Relaxed structures: NaNbN2

Biaxial strain was applied to NaNbN2 in the (0001) plane. Positive strain is tensile. Indices refer to the conventional cell of the ordered crystal (R-3m). The atoms and the rest of the lattice relaxed, so that the only stress is the imposed one.

NaNbN2 (R-3m), unstable to distortion according to a learned potential, relaxed in SCAN (VASP):
{"group": "R-3m", "cell": {"a": 3.138, "c": 16.854}, "sites": [["N", "6c", 0, 0, 0.2675], ["Na", "3b", 0, 0, 0.5], ["Nb", "3a", 0, 0, 0]]}

NaNbN2 (R-3m), +1% biaxial strain in the (0001) plane, relaxed in r2SCAN (VASP):
{"group": "R-3m", "cell": {"a": 3.156, "c": 16.785}, "sites": [["N", "6c", 0, 0, 0.2689], ["Na", "3b", 0, 0, 0.5], ["Nb", "3a", 0, 0, 0]]}

NaNbN2 (R-3m), +1% biaxial strain in the (0001) plane, relaxed in PBEsol (VASP):
{"group": "R-3m", "cell": {"a": 3.139, "c": 16.818}, "sites": [["N", "6c", 0, 0, 0.2692], ["Na", "3b", 0, 0, 0.5], ["Nb", "3a", 0, 0, 0]]}

NaNbN2 (R-3m), +1% biaxial strain in the (0001) plane, relaxed in SCAN (VASP):
{"group": "R-3m", "cell": {"a": 3.169, "c": 16.77}, "sites": [["N", "6c", 0, 0, 0.2679], ["Na", "3b", 0, 0, 0.5], ["Nb", "3a", 0, 0, 0]]}

NaNbN2 (R-3m), +2% biaxial strain in the (0001) plane, relaxed in r2SCAN (VASP):
{"group": "R-3m", "cell": {"a": 3.187, "c": 16.721}, "sites": [["N", "6c", 0, 0, 0.2693], ["Na", "3b", 0, 0, 0.5], ["Nb", "3a", 0, 0, 0]]}

NaNbN2 (R-3m), +2% biaxial strain in the (0001) plane, relaxed in PBEsol (VASP):
{"group": "R-3m", "cell": {"a": 3.17, "c": 16.751}, "sites": [["N", "6c", 0, 0, 0.2696], ["Na", "3b", 0, 0, 0.5], ["Nb", "3a", 0, 0, 0]]}

NaNbN2 (R-3m), +2% biaxial strain in the (0001) plane, relaxed in SCAN (VASP):
{"group": "R-3m", "cell": {"a": 3.2, "c": 16.708}, "sites": [["N", "6c", 0, 0, 0.2683], ["Na", "3b", 0, 0, 0.5], ["Nb", "3a", 0, 0, 0]]}

NaNbN2 (R-3m), +3% biaxial strain in the (0001) plane, relaxed in r2SCAN (VASP):
{"group": "R-3m", "cell": {"a": 3.219, "c": 16.657}, "sites": [["N", "6c", 0, 0, 0.2697], ["Na", "3b", 0, 0, 0.5], ["Nb", "3a", 0, 0, 0]]}

NaNbN2 (R-3m), +3% biaxial strain in the (0001) plane, relaxed in PBEsol (VASP):
{"group": "R-3m", "cell": {"a": 3.201, "c": 16.685}, "sites": [["N", "6c", 0, 0, 0.27], ["Na", "3b", 0, 0, 0.5], ["Nb", "3a", 0, 0, 0]]}

NaNbN2 (R-3m), +3% biaxial strain in the (0001) plane, relaxed in SCAN (VASP):
{"group": "R-3m", "cell": {"a": 3.232, "c": 16.656}, "sites": [["N", "6c", 0, 0, 0.2688], ["Na", "3b", 0, 0, 0.5], ["Nb", "3a", 0, 0, 0]]}

NaNbN2 (R-3m), +3% biaxial strain in the (0001) plane, other dimensions held, relaxed in r2SCAN (VASP):
{"group": "R-3m", "cell": {"a": 3.219, "c": 16.851}, "sites": [["N", "6c", 0, 0, 0.2703], ["Na", "3b", 0, 0, 0.5], ["Nb", "3a", 0, 0, 0]]}

NaNbN2 (R-3m), +3% biaxial strain in the (0001) plane, other dimensions held, relaxed in PBEsol (VASP):
{"group": "R-3m", "cell": {"a": 3.201, "c": 16.883}, "sites": [["N", "6c", 0, 0, 0.2706], ["Na", "3b", 0, 0, 0.5], ["Nb", "3a", 0, 0, 0]]}

NaNbN2 (R-3m), +3% biaxial strain in the (0001) plane, other dimensions held, relaxed in SCAN (VASP):
{"group": "R-3m", "cell": {"a": 3.232, "c": 16.853}, "sites": [["N", "6c", 0, 0, 0.2694], ["Na", "3b", 0, 0, 0.5], ["Nb", "3a", 0, 0, 0]]}
